Relaxed structures: LaHg2

In LaHg2, every La atom was replaced by Na, Cd or Pr. Each began in the structure of LaHg2, and the atoms and the lattice relaxed within its symmetry.

LaHg2 (P6/mmm), relaxed in WC (Quantum ESPRESSO):
{"group": "P6/mmm", "cell": {"a": 4.998, "c": 3.511}, "sites": [["Hg", "2d", "1/3", "2/3", 0.5], ["La", "1a", 0, 0, 0]]}

NaHg2 (P6/mmm), relaxed in PBE (VASP):
{"group": "P6/mmm", "cell": {"a": 5.198, "c": 3.342}, "sites": [["Hg", "2d", "1/3", "2/3", 0.5], ["Na", "1a", 0, 0, 0]]}

CdHg2 (P6/mmm), unstable to distortion according to a learned potential, relaxed in PBE (VASP):
{"group": "P6/mmm", "cell": {"a": 5.399, "c": 3.118}, "sites": [["Cd", "1a", 0, 0, 0], ["Hg", "2d", "1/3", "2/3", 0.5]]}

CdHg2 (P6/mmm), unstable to distortion according to a learned potential, relaxed in WC (Quantum ESPRESSO):
{"group": "P6/mmm", "cell": {"a": 5.164, "c": 2.991}, "sites": [["Cd", "1a", 0, 0, 0], ["Hg", "2d", "1/3", "2/3", 0.5]]}

PrHg2 (P6/mmm), spin-polarized, not the ground state, relaxed in PBE (VASP):
{"group": "P6/mmm", "cell": {"a": 5.063, "c": 3.548}, "sites": [["Hg", "2d", "1/3", "2/3", 0.5], ["Pr", "1a", 0, 0, 0]]}

PrHg2 (P6/mmm), spin-polarized, not the ground state, relaxed in r2SCAN (VASP):
{"group": "P6/mmm", "cell": {"a": 5.005, "c": 3.578}, "sites": [["Hg", "2d", "1/3", "2/3", 0.5], ["Pr", "1a", 0, 0, 0]]}
